Relaxed structures: MgZnSnO4

In MgZnSnO4, a fraction x of the Sn atoms was replaced by Si. Every composition used one cell of 14 atoms with 2 of these sites, and the atoms and the lattice relaxed.

Mg2Zn2SnSiO8 (Imm2), relaxed in PBEsol (Quantum ESPRESSO):
{"group": "Imm2", "cell": {"a": 5.897, "b": 5.97, "c": 8.395}, "sites": [["Mg", "4d", 0, 0.2506, 0.9992], ["O", "4c", 0.2312, 0.5, 0.0078], ["O", "4c", 0.2362, 0.5, 0.511], ["O", "4d", 0, 0.2672, 0.2405], ["O", "4d", 0, 0.2711, 0.7434], ["Si", "2b", 0, 0.5, 0.6246], ["Sn", "2a", 0, 0, 0.374], ["Zn", "4c", 0.2487, 0, 0.7487]]}
